Relaxed structures: CuSbS

In CuSbS, one Sb atom in 8 was replaced by Nb or Bi. All runs used one cell of 24 atoms, in which the atoms and the lattice relaxed.

Nb substituting for Sb in CuSbS (Pnma), 1 in 8, spin-polarized, relaxed in r2SCAN:
24
Lattice="0.0167 3.9958 5.4971 0.0167 -3.9958 5.4971 11.9399 0 0.0348" pbc="T T T"
S 3.631 0.999 1.902
Cu 8.189 0.999 2.683
Cu 3.718 -1.017 3.077
Sb 11.773 -0.748 3.51
S 8.17 -1.018 3.783
S 2.06 -0.975 4.645
Sb 5.834 -0.999 4.613
S 2.06 2.973 4.645
Sb 5.834 2.997 4.613
Cu 9.937 -1.075 5.274
Cu 9.937 3.072 5.274
Cu 2.468 -2.997 5.469
Cu 2.25 0.999 5.783
S 9.83 0.999 6.441
S 9.695 -2.997 6.475
Sb 6.04 -2.997 6.647
Sb 6.181 0.999 6.586
Nb 0.062 -2.997 6.76
Sb 0.181 0.999 7.298
S 3.839 0.999 7.392
Cu 8.299 0.999 8.111
Cu 3.734 -0.981 8.574
Sb 11.79 -1.25 9.007
S 8.186 -0.98 9.281

Nb substituting for Sb in CuSbS (Pnma), 1 in 8, spin-polarized, relaxed in PBEsol (doubtful):
24
Lattice="0.0088 3.9604 5.3996 0.0088 -3.9604 5.3996 11.8161 0 0.0174" pbc="T T T"
S 3.505 0.99 1.893
Cu 8.087 0.99 2.682
Cu 3.644 -1.012 3.011
Sb 11.614 -0.698 3.376
S 8.126 -1.02 3.717
Sb 5.762 -0.999 4.518
Sb 5.762 2.98 4.518
S 2.013 -0.958 4.565
S 2.013 2.938 4.565
Cu 9.864 -1.068 5.201
Cu 9.864 3.048 5.201
Cu 2.405 -2.97 5.34
Cu 2.265 0.99 5.649
S 9.739 0.99 6.295
S 9.546 -2.97 6.353
Sb 6.154 0.99 6.474
Nb 0.013 -2.97 6.557
Sb 5.938 -2.97 6.581
Sb 0.226 0.99 7.156
S 3.802 0.99 7.268
Cu 8.26 0.99 7.978
Cu 3.653 -0.968 8.41
Sb 11.623 -1.283 8.776
S 8.135 -0.96 9.116

Nb substituting for Sb in CuSbS (Pnma), 1 in 8, spin-polarized, relaxed in r2SCAN+D3(BJ):
24
Lattice="0.0266 3.9757 5.418 0.0266 -3.9757 5.418 11.8902 0 0.0561" pbc="T T T"
S 3.613 0.994 1.897
Cu 8.159 0.994 2.673
Cu 3.702 -1.016 3.059
Sb 11.722 -0.722 3.449
S 8.146 -1.013 3.752
S 2.03 -0.974 4.596
Sb 5.814 -0.998 4.566
S 2.03 2.962 4.596
Sb 5.814 2.986 4.566
Cu 9.917 -1.072 5.214
Cu 9.917 3.06 5.214
Cu 2.527 -2.982 5.368
Cu 2.255 0.994 5.699
S 9.667 -2.982 6.399
S 9.797 0.994 6.36
Sb 6.169 0.994 6.522
Nb 0.093 -2.982 6.579
Sb 6.032 -2.982 6.592
Sb 0.191 0.994 7.185
S 3.827 0.994 7.3
Cu 8.278 0.994 8.02
Cu 3.728 -0.972 8.477
Sb 11.749 -1.266 8.867
S 8.172 -0.974 9.17

Bi substituting for Sb in CuSbS (Pnma), 1 in 8, relaxed in r2SCAN:
24
Lattice="0.0039 4.0085 5.6546 0.0039 -4.0085 5.6546 12.0007 0 0.0083" pbc="T T T"
Bi 0.194 1.002 1.753
S 3.825 1.002 1.87
Cu 8.228 1.002 2.638
Cu 3.762 -1.003 3.057
S 8.154 -1.001 3.794
Sb 11.822 -1 3.863
S 2.171 -0.98 4.703
Sb 5.835 -1.004 4.67
S 2.171 2.984 4.703
Sb 5.835 3.008 4.67
Cu 9.726 -0.999 5.456
Cu 9.726 3.004 5.456
Cu 2.521 -3.006 5.669
Cu 2.234 1.002 5.917
S 9.743 -3.006 6.601
S 9.835 1.002 6.629
Sb 6.165 -3.006 6.681
Sb 6.165 1.002 6.669
Sb 0.153 1.002 7.52
S 3.84 1.002 7.539
Cu 8.247 1.002 8.274
Cu 3.766 -1.002 8.711
S 8.158 -1.003 9.449
Sb 11.826 -1.004 9.518

Bi substituting for Sb in CuSbS (Pnma), 1 in 8, relaxed in PBEsol:
24
Lattice="0.0066 3.9556 5.5991 0.0066 -3.9556 5.5991 11.9162 0 0.0139" pbc="T T T"
Bi 0.191 0.989 1.689
S 3.767 0.989 1.867
Cu 8.174 0.989 2.645
Cu 3.735 -0.991 3.006
S 8.13 -0.99 3.756
Sb 11.744 -0.976 3.847
Sb 5.794 -0.994 4.609
Sb 5.794 2.971 4.609
S 2.19 -0.965 4.66
S 2.19 2.943 4.66
Cu 9.657 -0.983 5.425
Cu 9.657 2.961 5.425
Cu 2.501 -2.967 5.619
Cu 2.226 0.989 5.837
S 9.637 -2.967 6.534
Sb 6.126 -2.967 6.644
Sb 6.127 0.989 6.625
S 9.741 0.989 6.564
Sb 0.159 0.989 7.429
S 3.786 0.989 7.47
Cu 8.197 0.989 8.216
Cu 3.741 -0.987 8.606
S 8.137 -0.988 9.355
Sb 11.75 -1.001 9.446

Bi substituting for Sb in CuSbS (Pnma), 1 in 8, relaxed in r2SCAN+D3(BJ):
24
Lattice="0.0052 3.9838 5.6109 0.0052 -3.9838 5.6109 11.9135 0 0.011" pbc="T T T"
Bi 0.208 0.996 1.721
S 3.792 0.996 1.856
Cu 8.169 0.996 2.63
Cu 3.737 -0.996 3.029
S 8.097 -0.995 3.77
Sb 11.728 -0.985 3.835
Sb 5.785 -0.998 4.635
Sb 5.785 2.99 4.635
S 2.156 -0.97 4.666
S 2.156 2.962 4.666
Cu 9.66 -0.991 5.422
Cu 9.66 2.983 5.422
Cu 2.512 -2.988 5.611
Cu 2.216 0.996 5.871
Sb 6.129 -2.988 6.637
S 9.672 -2.988 6.553
Sb 6.13 0.996 6.624
S 9.762 0.996 6.583
Sb 0.159 0.996 7.463
S 3.811 0.996 7.483
Cu 8.186 0.996 8.22
Cu 3.743 -0.996 8.64
S 8.102 -0.997 9.381
Sb 11.734 -1.006 9.446
